Computed properties of Al6C3TeS2 (C2)

This crystal was modelled from Al2CS (P-4m2) by replacing 33.3% of the S by Te in an ordered pattern.

How was it computed?
Our DFT code relaxed the cell in r2SCAN, with our DFT code's soft PAW datasets, plane waves to 500 eV, Gaussian smearing of 0.1 eV. That geometry also served for the hybrid HSE06 (VASP). A copy was also relaxed with PBEsol (our DFT code).

Computing times, on virtual CPUs of a shared Intel Xeon server
Method | k-points | One run
r2SCAN (our DFT code) | 7×7×5 | 8.3 min on 4 CPUs
PBEsol (our DFT code) | 7×7×5 | 3.6 min on 1 CPU
HSE06 (VASP) | 4×4×3 | not given
PBE0 (VASP) | 3×3×2 | not given
One run is the wall time to compute the 12-atom cell from scratch, at fixed geometry with those k-points, plus any analysis of its bands, orbitals and charges, which differs between methods. Semilocal runs correct the energies, forces and stresses of PBE0 (VASP) for a coarse k-mesh, and a single run's time leaves them out.

Spin-orbit coupling is left out of the properties listed below, though the crystal holds Te. The formation energy's elemental references include diamond-cubic C and the S8 molecule.

What does the calculation predict?
Band gap (eV): r2SCAN gives 0.24, HSE06 gives 0.59, PBEsol gives 0.00
Formation energy (eV/atom): r2SCAN gives −0.492, PBEsol gives −0.333
Volume per atom (Å³): r2SCAN gives 16.36, PBEsol gives 16.28

r2SCAN+SOC in our DFT code has no result, as its electronic state failed the program's own checks.

What is known of its stability?
At 0 K, r2SCAN finds no imaginary vibration at the zone centre. Its r2SCAN energy of mixing from Al2CS and Al2CTe in the P-4m2 structure is +33 meV/atom.

Where are the atoms?
The crystal is monoclinic (C2). Its primitive cell in extended XYZ format, in Å:
12
Lattice="3.5039 -3.5039 0 -3.5045 -0.0006 -5.3144 3.517 3.517 -5.3224" pbc="T T T"
C 3.493 -0.011 -10.596
C 0.028 0.027 -5.358
C 3.517 0.004 -5.32
Al -0.135 -1.734 -4.408
Al 3.624 -1.744 -4.39
Al 3.53 1.739 -4.298
Al 5.265 -0.103 -6.25
Al -1.767 0.138 -6.224
Al 1.782 -0.009 -6.341
Te 1.744 -1.74 -2.659
S 1.797 -1.714 -7.979
S 1.73 1.724 -7.975